Relaxed structures: Sc2Sb2STe5

In a sheet of Sc2Sb2STe5, a fraction x of the Sb atoms was replaced by As. Every composition used one cell of 10 atoms with 2 of these sites, and the atoms and the in-plane lattice relaxed.

A sheet of Sc2Sb2STe5, relaxed in r2SCAN (VASP):
10
Lattice="0 -7.451 0 4.0903 0 0 0 0 20.081" pbc="T T F"
Te 0 -4.771 6.483
Te 2.045 -1.264 6.656
Sb 2.045 -6.205 7.94
Sc 0 -2.483 8.487
S 2.045 -3.34 9.909
Te 0 -0.111 10.121
Sc 2.045 -1.501 11.65
Sb 0 -4.963 12.112
Te 2.045 -6.394 13.542
Te 0 -2.497 13.517

A sheet of Sc2Sb2STe5, relaxed in optB88-vdW (CP2K):
10
Lattice="0 -7.4835 0 4.1172 0 0 0 0 20.081" pbc="T T F"
Te 0 -4.739 6.436
Te 2.059 -1.303 6.641
Sb 2.059 -6.21 7.928
Sc 0 -2.497 8.488
S 2.059 -3.362 9.914
Te 0 -0.132 10.131
Sc 2.059 -1.524 11.662
Sb 0 -4.982 12.104
Te 0 -2.471 13.543
Te 2.059 -6.455 13.571

A sheet of Sc2SbAsSTe5, relaxed in r2SCAN (VASP):
10
Lattice="0 -7.3035 0 4.03 0 0 0 0 19.8883" pbc="T T F"
Te 0 -4.637 6.371
Te 2.015 -1.243 6.577
Sb 2.015 -6.052 7.862
Sc 0 -2.424 8.437
S 2.015 -3.323 9.842
Te 0 -0.045 10.103
Sc 2.015 -1.508 11.554
As 0 -4.879 12.201
Te 2.015 -6.201 13.469
Te 0 -2.554 13.454

A sheet of Sc2SbAsSTe5, relaxed in PBEsol (VASP):
10
Lattice="0 -7.1464 0 3.9739 0 0 0 0 19.8883" pbc="T T F"
Te 0 -4.498 6.398
Te 1.987 -1.287 6.653
Sb 1.987 -5.919 7.906
Sc 0 -2.413 8.503
S 1.987 -3.331 9.915
Te 0 -0.006 10.082
Sc 1.987 -1.457 11.561
As 0 -4.731 12.068
Te 1.987 -6.07 13.35
Te 0 -2.449 13.435

A sheet of Sc2SbAsSTe5, relaxed in optB88-vdW (CP2K):
10
Lattice="0 -7.3283 0 4.0612 0 0 0 0 19.8883" pbc="T T F"
Te 0 -4.612 6.335
Te 2.031 -1.284 6.576
Sb 2.031 -6.057 7.861
Sc 0 -2.443 8.448
S 2.031 -3.347 9.864
Te 0 -0.064 10.116
Sc 2.031 -1.523 11.573
As 0 -4.883 12.155
Te 2.031 -6.239 13.469
Te 0 -2.526 13.474

A sheet of Sc2As2STe5, relaxed in r2SCAN (VASP):
10
Lattice="0 -7.1231 0 3.975 0 0 0 0 19.7698" pbc="T T F"
Te 0 -4.69 6.396
Te 1.987 -1.224 6.531
As 1.987 -6.007 7.715
Sc 0 -2.411 8.428
S 1.987 -3.283 9.836
Te 0 -7.073 9.944
Sc 1.987 -1.384 11.47
As 0 -4.698 12.134
Te 1.987 -6.022 13.415
Te 0 -2.384 13.402

A sheet of Sc2As2STe5, relaxed in PBEsol (VASP):
10
Lattice="0 -6.9744 0 3.9203 0 0 0 0 19.7698" pbc="T T F"
Te 0 -4.559 6.43
Te 1.96 -1.249 6.612
As 1.96 -5.867 7.785
Sc 0 -2.399 8.481
Te 0 -6.888 9.914
S 1.96 -3.291 9.896
Sc 1.96 -1.346 11.464
As 0 -4.57 12.008
Te 1.96 -5.904 13.31
Te 0 -2.286 13.37

A sheet of Sc2As2STe5, relaxed in optB88-vdW (CP2K):
10
Lattice="0 -7.1451 0 4.0061 0 0 0 0 19.7698" pbc="T T F"
Te 0 -4.665 6.368
Te 2.003 -1.259 6.533
As 2.003 -6.009 7.728
Sc 0 -2.43 8.438
S 2.003 -3.305 9.849
Te 0 -7.109 9.951
Sc 2.003 -1.398 11.485
As 0 -4.707 12.088
Te 2.003 -6.057 13.417
Te 0 -2.359 13.414
